Relaxed structures: Mg3S2Se

In Mg3S2Se, every S atom was replaced by O or Te. Each began in the structure of Mg3S2Se, and the atoms and the lattice relaxed within its symmetry.

Mg3S2Se (Immm), relaxed in PBEsol+D3(BJ) (our DFT code):
{"group": "Immm", "cell": {"a": 3.678, "b": 5.211, "c": 11.044}, "sites": [["Mg", "2a", 0, 0, 0], ["Mg", "4i", 0, 0, 0.3251], ["S", "4j", 0, 0.5, 0.3341], ["Se", "2d", 0, 0.5, 0]]}

Mg3S2Se (Immm), relaxed in r2SCAN+D3(BJ) (our DFT code):
{"group": "Immm", "cell": {"a": 3.716, "b": 5.265, "c": 11.159}, "sites": [["Mg", "2a", 0, 0, 0], ["Mg", "4i", 0, 0, 0.3254], ["S", "4j", 0, 0.5, 0.3336], ["Se", "2d", 0, 0.5, 0]]}

Mg3O2Se (Immm), unstable to distortion according to a learned potential, relaxed in PBEsol (VASP):
{"group": "Immm", "cell": {"a": 3.224, "b": 4.95, "c": 9.872}, "sites": [["Mg", "2a", 0, 0, 0], ["Mg", "4i", 0, 0, 0.2962], ["O", "4j", 0, 0.5, 0.3321], ["Se", "2d", 0, 0.5, 0]]}

Mg3O2Se (Immm), unstable to distortion according to a learned potential, relaxed in PBEsol+D3(BJ) (our DFT code):
{"group": "Immm", "cell": {"a": 3.199, "b": 4.877, "c": 9.778}, "sites": [["Mg", "2a", 0, 0, 0], ["Mg", "4i", 0, 0, 0.2968], ["O", "4j", 0, 0.5, 0.3325], ["Se", "2d", 0, 0.5, 0]]}

Mg3O2Se (Immm), unstable to distortion according to a learned potential, relaxed in r2SCAN+D3(BJ) (our DFT code):
{"group": "Immm", "cell": {"a": 3.213, "b": 4.913, "c": 9.829}, "sites": [["Mg", "2a", 0, 0, 0], ["Mg", "4i", 0, 0, 0.2969], ["O", "4j", 0, 0.5, 0.3315], ["Se", "2d", 0, 0.5, 0]]}

Mg3Te2Se (Immm), relaxed in r2SCAN (our DFT code):
{"group": "Immm", "cell": {"a": 4.089, "b": 5.804, "c": 12.326}, "sites": [["Mg", "2a", 0, 0, 0], ["Mg", "4i", 0, 0, 0.349], ["Se", "2d", 0, 0.5, 0], ["Te", "4j", 0, 0.5, 0.3318]]}

Mg3Te2Se (Immm), relaxed in PBEsol+D3(BJ) (our DFT code):
{"group": "Immm", "cell": {"a": 4.004, "b": 5.679, "c": 12.059}, "sites": [["Mg", "2a", 0, 0, 0], ["Mg", "4i", 0, 0, 0.349], ["Se", "2d", 0, 0.5, 0], ["Te", "4j", 0, 0.5, 0.3304]]}

Mg3Te2Se (Immm), relaxed in r2SCAN+D3(BJ) (our DFT code):
{"group": "Immm", "cell": {"a": 4.059, "b": 5.762, "c": 12.234}, "sites": [["Mg", "2a", 0, 0, 0], ["Mg", "4i", 0, 0, 0.3489], ["Se", "2d", 0, 0.5, 0], ["Te", "4j", 0, 0.5, 0.3316]]}

Mg3Te2Se (Immm), relaxed in LDA (CP2K):
{"group": "Immm", "cell": {"a": 4.067, "b": 5.766, "c": 12.257}, "sites": [["Mg", "2a", 0, 0, 0], ["Mg", "4i", 0, 0, 0.3489], ["Se", "2d", 0, 0.5, 0], ["Te", "4j", 0, 0.5, 0.3313]]}
